Relaxed structures: NiCu3Al

In NiCu3Al, a fraction x of the Cu atoms was replaced by Ag. Every composition used one cell of 10 atoms with 6 of these sites, and the atoms and the lattice relaxed.

NiCu3Al (Cm), spin-polarized, relaxed in r2SCAN (VASP):
{"group": "Cm", "cell": {"a": 4.486, "b": 2.605, "c": 10.306, "beta": 98.17}, "sites": [["Al", "2a", 0.0007, 0, 0.0007], ["Cu", "2a", 0.0989, 0.5, 0.7962], ["Cu", "2a", 0.1977, 0, 0.5959], ["Cu", "2a", 0.4025, 0, 0.2056], ["Ni", "2a", 0.3002, 0.5, 0.4016]]}

NiCu3Al (Cm), spin-polarized, relaxed in PBEsol (VASP):
{"group": "Cm", "cell": {"a": 4.474, "b": 2.602, "c": 10.27, "beta": 98.19}, "sites": [["Al", "2a", 0.0003, 0, 0.0008], ["Cu", "2a", 0.0997, 0.5, 0.7954], ["Cu", "2a", 0.1988, 0, 0.5955], ["Cu", "2a", 0.4011, 0, 0.2064], ["Ni", "2a", 0.3001, 0.5, 0.4018]]}

NiCu3Al (Cm), spin-polarized, relaxed in WC (SIESTA):
{"group": "Cm", "cell": {"a": 4.472, "b": 2.6, "c": 10.317, "beta": 98.13}, "sites": [["Al", "2a", 0.0002, 0, 0.0007], ["Cu", "2a", 0.0988, 0.5, 0.794], ["Cu", "2a", 0.1988, 0, 0.5954], ["Cu", "2a", 0.4018, 0, 0.2078], ["Ni", "2a", 0.3004, 0.5, 0.4021]]}

NiCu2AgAl (Pm), spin-polarized, relaxed in PBEsol (VASP):
{"group": "Pm", "cell": {"a": 4.582, "b": 2.712, "c": 10.558, "beta": 97.28}, "sites": [["Ag", "1b", 0.1026, 0.5, 0.7875], ["Ag", "1b", 0.8939, 0.5, 0.2119], ["Al", "1a", 0.9981, 0, 0.9992], ["Al", "1b", 0.4983, 0.5, 0.999], ["Cu", "1a", 0.394, 0, 0.2035], ["Cu", "1a", 0.602, 0, 0.7931], ["Cu", "1a", 0.7973, 0, 0.4169], ["Cu", "1b", 0.3157, 0.5, 0.4037], ["Ni", "1a", 0.2158, 0, 0.5874], ["Ni", "1b", 0.6823, 0.5, 0.5978]]}

NiCu2AgAl (Pm), spin-polarized, relaxed in WC (SIESTA):
{"group": "Pm", "cell": {"a": 4.593, "b": 2.716, "c": 10.622, "beta": 97.2}, "sites": [["Ag", "1b", 0.102, 0.5, 0.7862], ["Ag", "1b", 0.8942, 0.5, 0.213], ["Al", "1a", 0.9982, 0, 0.9993], ["Al", "1b", 0.4983, 0.5, 0.9992], ["Cu", "1a", 0.3946, 0, 0.2058], ["Cu", "1a", 0.6015, 0, 0.7915], ["Cu", "1a", 0.7977, 0, 0.4173], ["Cu", "1b", 0.3168, 0.5, 0.4038], ["Ni", "1a", 0.2154, 0, 0.5867], ["Ni", "1b", 0.6814, 0.5, 0.5972]]}

Ni2Cu3Ag3Al2 (Pm), spin-polarized, relaxed in PBEsol (VASP):
{"group": "Pm", "cell": {"a": 4.56, "b": 2.767, "c": 10.72, "beta": 92.74}, "sites": [["Ag", "1b", 0.1003, 0.5, 0.7917], ["Ag", "1b", 0.3581, 0.5, 0.3943], ["Ag", "1b", 0.8425, 0.5, 0.2165], ["Al", "1a", 0.966, 0, 0.0004], ["Al", "1b", 0.4714, 0.5, 0.9914], ["Cu", "1a", 0.3413, 0, 0.1798], ["Cu", "1a", 0.6002, 0, 0.7937], ["Cu", "1a", 0.8597, 0, 0.43], ["Ni", "1a", 0.2476, 0, 0.5974], ["Ni", "1b", 0.7129, 0.5, 0.6048]]}

Ni2Cu3Ag3Al2 (Pm), spin-polarized, relaxed in WC (SIESTA):
{"group": "Pm", "cell": {"a": 4.576, "b": 2.771, "c": 10.805, "beta": 92.61}, "sites": [["Ag", "1b", 0.0992, 0.5, 0.7908], ["Ag", "1b", 0.3585, 0.5, 0.3939], ["Ag", "1b", 0.8436, 0.5, 0.2179], ["Al", "1a", 0.9662, 0, 0.001], ["Al", "1b", 0.472, 0.5, 0.9908], ["Cu", "1a", 0.3427, 0, 0.1804], ["Cu", "1a", 0.5994, 0, 0.7921], ["Cu", "1a", 0.8602, 0, 0.4312], ["Ni", "1a", 0.246, 0, 0.5971], ["Ni", "1b", 0.7121, 0.5, 0.6047]]}

Ni2CuAg5Al2 (Pm), spin-polarized, relaxed in PBEsol (VASP):
{"group": "Pm", "cell": {"a": 4.837, "b": 2.798, "c": 10.985, "beta": 98.17}, "sites": [["Ag", "1a", 0.4004, 0, 0.2078], ["Ag", "1a", 0.5977, 0, 0.7977], ["Ag", "1a", 0.8087, 0, 0.4178], ["Ag", "1b", 0.0928, 0.5, 0.7808], ["Ag", "1b", 0.902, 0.5, 0.201], ["Al", "1a", 0.0019, 0, 0.9946], ["Al", "1b", 0.497, 0.5, 0.9997], ["Cu", "1b", 0.3032, 0.5, 0.4112], ["Ni", "1a", 0.2356, 0, 0.5907], ["Ni", "1b", 0.6606, 0.5, 0.5987]]}

Ni2CuAg5Al2 (Pm), spin-polarized, relaxed in WC (SIESTA):
{"group": "Pm", "cell": {"a": 4.861, "b": 2.808, "c": 11.073, "beta": 98.07}, "sites": [["Ag", "1a", 0.4014, 0, 0.2098], ["Ag", "1a", 0.5961, 0, 0.7971], ["Ag", "1a", 0.8101, 0, 0.4186], ["Ag", "1b", 0.0905, 0.5, 0.7781], ["Ag", "1b", 0.9028, 0.5, 0.202], ["Al", "1a", 0.0025, 0, 0.9943], ["Al", "1b", 0.4967, 0.5, 0.0003], ["Cu", "1b", 0.3046, 0.5, 0.4119], ["Ni", "1a", 0.2371, 0, 0.5898], ["Ni", "1b", 0.6583, 0.5, 0.5982]]}

NiAg3Al (Cm), relaxed in r2SCAN (VASP):
{"group": "Cm", "cell": {"a": 4.891, "b": 2.848, "c": 11.264, "beta": 98.27}, "sites": [["Ag", "2a", 0.1013, 0.5, 0.8036], ["Ag", "2a", 0.1965, 0, 0.5858], ["Ag", "2a", 0.4014, 0, 0.2076], ["Al", "2a", 0.0015, 0, 0.0056], ["Ni", "2a", 0.2992, 0.5, 0.3974]]}

NiAg3Al (Cm), relaxed in PBEsol (VASP):
{"group": "Cm", "cell": {"a": 4.857, "b": 2.829, "c": 11.145, "beta": 98.24}, "sites": [["Ag", "2a", 0.0985, 0.5, 0.7925], ["Ag", "2a", 0.3036, 0.5, 0.4135], ["Ag", "2a", 0.3987, 0, 0.1971], ["Al", "2a", 0.4985, 0.5, 0.9948], ["Ni", "2a", 0.2007, 0, 0.6021]]}

NiAg3Al (Cm), relaxed in WC (SIESTA):
{"group": "Cm", "cell": {"a": 4.882, "b": 2.84, "c": 11.254, "beta": 98.15}, "sites": [["Ag", "2a", 0.0975, 0.5, 0.7913], ["Ag", "2a", 0.3045, 0.5, 0.4138], ["Ag", "2a", 0.399, 0, 0.1982], ["Al", "2a", 0.4982, 0.5, 0.9948], ["Ni", "2a", 0.2007, 0, 0.6019]]}
